Relaxed structures: MoRh2

In MoRh2, a fraction x of the Mo atoms was replaced by W. Every composition used one cell of 12 atoms with 4 of these sites, and the atoms and the lattice relaxed.

MoRh2 (P21/m), relaxed in r2SCAN:
{"group": "P2_1/m", "cell": {"a": 2.744, "b": 4.363, "c": 7.236, "beta": 100.92}, "sites": [["Mo", "2e", 0.1125, 0.25, 0.2237], ["Rh", "2e", 0.2238, 0.75, 0.4479], ["Rh", "2e", 0.444, 0.25, 0.8889]]}

MoRh2 (P21/m), relaxed in PBEsol:
{"group": "P2_1/m", "cell": {"a": 2.729, "b": 4.339, "c": 7.203, "beta": 100.91}, "sites": [["Mo", "2e", 0.1123, 0.25, 0.2236], ["Rh", "2e", 0.2235, 0.75, 0.4472], ["Rh", "2e", 0.4441, 0.25, 0.8889]]}

Mo3WRh8 (Cm), relaxed in PBEsol:
{"group": "Cm", "cell": {"a": 5.465, "b": 8.687, "c": 7.203, "beta": 100.93}, "sites": [["Mo", "2a", 0.4308, 0, 0.224], ["Mo", "4b", 0.3193, 0.25, 0.7764], ["Rh", "2a", 0.0971, 0, 0.8888], ["Rh", "2a", 0.0975, 0.5, 0.8889], ["Rh", "2a", 0.2629, 0.5, 0.5523], ["Rh", "2a", 0.2631, 0, 0.5524], ["Rh", "4b", 0.1527, 0.25, 0.1112], ["Rh", "4b", 0.487, 0.2501, 0.4476], ["W", "2a", 0.4306, 0.5, 0.2232]]}

MoWRh4 (P-1), relaxed in PBEsol:
{"group": "P-1", "cell": {"a": 5.137, "b": 5.137, "c": 7.202, "alpha": 95.8, "beta": 95.8, "gamma": 115.63}, "sites": [["Mo", "2i", 0.1809, 0.9308, 0.224], ["Rh", "2i", 0.0131, 0.7629, 0.5521], ["Rh", "2i", 0.1529, 0.403, 0.1113], ["Rh", "2i", 0.3474, 0.0975, 0.8887], ["Rh", "2i", 0.4873, 0.7371, 0.4481], ["W", "2i", 0.3193, 0.5693, 0.7767]]}

MoW3Rh8 (Cm), relaxed in PBEsol:
{"group": "Cm", "cell": {"a": 5.479, "b": 8.703, "c": 7.202, "beta": 100.94}, "sites": [["Mo", "2a", 0.4309, 0, 0.2241], ["Rh", "2a", 0.097, 0, 0.8886], ["Rh", "2a", 0.0974, 0.5, 0.8887], ["Rh", "2a", 0.2627, 0.5, 0.5516], ["Rh", "2a", 0.2629, 0, 0.5518], ["Rh", "4b", 0.1528, 0.25, 0.1113], ["Rh", "4b", 0.4872, 0.2501, 0.4483], ["W", "2a", 0.4308, 0.5, 0.2234], ["W", "4b", 0.3192, 0.25, 0.7763]]}

WRh2 (P21/m), relaxed in r2SCAN:
{"group": "P2_1/m", "cell": {"a": 2.755, "b": 4.376, "c": 7.227, "beta": 100.96}, "sites": [["Rh", "2e", 0.225, 0.25, 0.4494], ["Rh", "2e", 0.4444, 0.75, 0.8887], ["W", "2e", 0.1119, 0.75, 0.2239]]}

WRh2 (P21/m), relaxed in PBEsol:
{"group": "P2_1/m", "cell": {"a": 2.743, "b": 4.355, "c": 7.202, "beta": 100.94}, "sites": [["Rh", "2e", 0.2246, 0.25, 0.4486], ["Rh", "2e", 0.4443, 0.75, 0.8886], ["W", "2e", 0.1118, 0.75, 0.2238]]}
